Crystal record: Ag4Co3IrTe8 (R-3m)

This crystal was built from AgIrTe2 (R-3m) by replacing 75% of the Ir by Co in an ordered pattern.

The geometry is from r2SCAN (our DFT code, 500 eV cutoff) under symmetry constraints. Values from PBEsol (our DFT code) and the machine-learned potential MACE-MPA-0 follow a separate relaxation.

Computing times, on virtual CPUs of a shared AMD EPYC server
Method | k-points | One run
r2SCAN (our DFT code) | 5×5×5 | 75 s on 2 CPUs
r2SCAN (VASP) | 5×5×5 | not given
PBEsol (our DFT code) | 5×5×5 | 89 s on 1 CPU
r2SCAN (our DFT code, second run) | 5×5×5 | 59 s on 2 CPUs
HSE06 (our DFT code) | 5×5×5 | 90 s on 16 CPUs
MACE-MPA-0 | n/a | under 1 s on 1 CPU
PBEsol+DMFT (w2dynamics) | 6×6×6 | not given
One run is the wall time to compute the 16-atom cell from scratch, at fixed geometry with those k-points, plus any analysis of its bands, orbitals and charges, which differs between methods. DMFT's k-points and times are for primitive cells, which can have fewer atoms, and one run covers its bands and all the iterations of its loop.

A machine-learned potential finds that this structure, once disturbed, distorts and gains at least 13 meV per atom. The properties listed below are for a state with no moment on Co. The density of states is a broadened average over interpolated bands, and can be 20% or more from the value at the Fermi level itself.

The crystal is trigonal, R-3m (No. 166, hexagonal axes), with a = 7.727 Å, c = 23.861 Å. Its sites are Ag 9d (0, 1/2, 1/2), 3b (0, 0, 1/2); Te 18h (0.3420, 0.1710, 0.0550), 6c (0, 0, 0.3878); Co 9e (0, 1/2, 0); Ir 3a (0, 0, 0).

At 0 K, PBEsol finds it unstable, with imaginary vibration at the zone centre (down to 51i cm⁻¹).

Property | Method and value
Formation energy (eV/atom) | r2SCAN gives −0.059, PBEsol gives −0.017, MACE-MPA-0 gives −0.085
Volume per atom (Å³) | r2SCAN gives 25.70, PBEsol gives 24.66, MACE-MPA-0 gives 25.57
Bulk modulus (GPa) | PBEsol gives 65, MACE-MPA-0 gives 59
Density of states within 0.4 eV of E_F (states/eV per atom) | r2SCAN gives 0.28, PBEsol gives 0.42
Shear modulus (GPa) | PBEsol gives 14, MACE-MPA-0 gives 19

It has no band gap in r2SCAN, and the states at the Fermi level are mainly Te p and Co d. Dynamical mean-field theory (PBEsol+DMFT in w2dynamics; U = 7.3 eV and J = 0.88 eV on Co d; a static U of 2 eV on Te p) describes the paramagnet at 600 K. Such results depend on U and J, and some true Mott insulators stay metals. The paramagnet is a Fermi liquid. It has a mass enhancement of 1.2 and no large unscreened d moment.